Relaxed structures: MgPtSn

In MgPtSn, every Mg atom was replaced by Sc, Zn or Cd. Each began in the structure of MgPtSn, and the atoms and the lattice relaxed within its symmetry.

MgPtSn (F-43m), relaxed in LDA (VASP):
{"group": "F-43m", "cell": {"a": 6.234}, "sites": [["Mg", "4a", 0, 0, 0], ["Pt", "4c", 0.25, 0.25, 0.25], ["Sn", "4b", 0, 0, 0.5]]}

MgPtSn (F-43m), relaxed in MS-PBEl (VASP):
{"group": "F-43m", "cell": {"a": 6.299}, "sites": [["Mg", "4a", 0, 0, 0], ["Pt", "4c", 0.25, 0.25, 0.25], ["Sn", "4b", 0, 0, 0.5]]}

MgPtSn (F-43m), relaxed in r2SCAN+SOC (our DFT code):
{"group": "F-43m", "cell": {"a": 6.289}, "sites": [["Mg", "4a", 0, 0, 0], ["Pt", "4c", 0.25, 0.25, 0.25], ["Sn", "4b", 0, 0, 0.5]]}

MgPtSn (F-43m), relaxed in WC (SIESTA):
{"group": "F-43m", "cell": {"a": 6.322}, "sites": [["Mg", "4a", 0, 0, 0], ["Pt", "4c", 0.25, 0.25, 0.25], ["Sn", "4b", 0, 0, 0.5]]}

ScPtSn (F-43m), relaxed in LDA (VASP):
{"group": "F-43m", "cell": {"a": 6.296}, "sites": [["Pt", "4c", 0.25, 0.25, 0.25], ["Sc", "4a", 0, 0, 0], ["Sn", "4b", 0, 0, 0.5]]}

ScPtSn (F-43m), relaxed in MS-PBEl (VASP):
{"group": "F-43m", "cell": {"a": 6.384}, "sites": [["Pt", "4c", 0.25, 0.25, 0.25], ["Sc", "4a", 0, 0, 0], ["Sn", "4b", 0, 0, 0.5]]}

ScPtSn (F-43m), relaxed in r2SCAN+SOC (our DFT code):
{"group": "F-43m", "cell": {"a": 6.371}, "sites": [["Pt", "4c", 0.25, 0.25, 0.25], ["Sc", "4a", 0, 0, 0], ["Sn", "4b", 0, 0, 0.5]]}

ScPtSn (F-43m), relaxed in WC (SIESTA):
{"group": "F-43m", "cell": {"a": 6.361}, "sites": [["Pt", "4c", 0.25, 0.25, 0.25], ["Sc", "4a", 0, 0, 0], ["Sn", "4b", 0, 0, 0.5]]}

ZnPtSn (F-43m), relaxed in LDA (VASP):
{"group": "F-43m", "cell": {"a": 6.098}, "sites": [["Pt", "4c", 0.25, 0.25, 0.25], ["Sn", "4b", 0, 0, 0.5], ["Zn", "4a", 0, 0, 0]]}

ZnPtSn (F-43m), relaxed in MS-PBEl (VASP):
{"group": "F-43m", "cell": {"a": 6.156}, "sites": [["Pt", "4c", 0.25, 0.25, 0.25], ["Sn", "4b", 0, 0, 0.5], ["Zn", "4a", 0, 0, 0]]}

ZnPtSn (F-43m), relaxed in r2SCAN+SOC (our DFT code):
{"group": "F-43m", "cell": {"a": 6.159}, "sites": [["Pt", "4c", 0.25, 0.25, 0.25], ["Sn", "4b", 0, 0, 0.5], ["Zn", "4a", 0, 0, 0]]}

ZnPtSn (F-43m), relaxed in WC (SIESTA):
{"group": "F-43m", "cell": {"a": 6.18}, "sites": [["Pt", "4c", 0.25, 0.25, 0.25], ["Sn", "4b", 0, 0, 0.5], ["Zn", "4a", 0, 0, 0]]}

CdPtSn (F-43m), relaxed in LDA (VASP):
{"group": "F-43m", "cell": {"a": 6.306}, "sites": [["Cd", "4a", 0, 0, 0], ["Pt", "4c", 0.25, 0.25, 0.25], ["Sn", "4b", 0, 0, 0.5]]}

CdPtSn (F-43m), relaxed in MS-PBEl (VASP):
{"group": "F-43m", "cell": {"a": 6.373}, "sites": [["Cd", "4a", 0, 0, 0], ["Pt", "4c", 0.25, 0.25, 0.25], ["Sn", "4b", 0, 0, 0.5]]}

CdPtSn (F-43m), relaxed in r2SCAN+SOC (our DFT code):
{"group": "F-43m", "cell": {"a": 6.378}, "sites": [["Cd", "4a", 0, 0, 0], ["Pt", "4c", 0.25, 0.25, 0.25], ["Sn", "4b", 0, 0, 0.5]]}

CdPtSn (F-43m), relaxed in WC (SIESTA):
{"group": "F-43m", "cell": {"a": 6.385}, "sites": [["Cd", "4a", 0, 0, 0], ["Pt", "4c", 0.25, 0.25, 0.25], ["Sn", "4b", 0, 0, 0.5]]}

ZnPtSn (F-43m), held on the lattice of MgPtSn, relaxed in r2SCAN (our DFT code):
{"group": "F-43m", "cell": {"a": 6.297}, "sites": [["Pt", "4c", 0.25, 0.25, 0.25], ["Sn", "4b", 0, 0, 0.5], ["Zn", "4a", 0, 0, 0]]}

ZnPtSn (F-43m), held on the lattice of MgPtSn, relaxed in PBEsol (our DFT code):
{"group": "F-43m", "cell": {"a": 6.279}, "sites": [["Pt", "4c", 0.25, 0.25, 0.25], ["Sn", "4b", 0, 0, 0.5], ["Zn", "4a", 0, 0, 0]]}

ZnPtSn (F-43m), held on the lattice of MgPtSn, relaxed in LDA (VASP):
{"group": "F-43m", "cell": {"a": 6.235}, "sites": [["Pt", "4c", 0.25, 0.25, 0.25], ["Sn", "4b", 0, 0, 0.5], ["Zn", "4a", 0, 0, 0]]}

ZnPtSn (F-43m), held on the lattice of MgPtSn, relaxed in MS-PBEl (VASP):
{"group": "F-43m", "cell": {"a": 6.299}, "sites": [["Pt", "4c", 0.25, 0.25, 0.25], ["Sn", "4b", 0, 0, 0.5], ["Zn", "4a", 0, 0, 0]]}

ZnPtSn (F-43m), held on the lattice of MgPtSn, relaxed in r2SCAN+SOC (our DFT code):
{"group": "F-43m", "cell": {"a": 6.289}, "sites": [["Pt", "4c", 0.25, 0.25, 0.25], ["Sn", "4b", 0, 0, 0.5], ["Zn", "4a", 0, 0, 0]]}

ZnPtSn (F-43m), held on the lattice of MgPtSn, relaxed in WC (SIESTA):
{"group": "F-43m", "cell": {"a": 6.322}, "sites": [["Pt", "4c", 0.25, 0.25, 0.25], ["Sn", "4b", 0, 0, 0.5], ["Zn", "4a", 0, 0, 0]]}
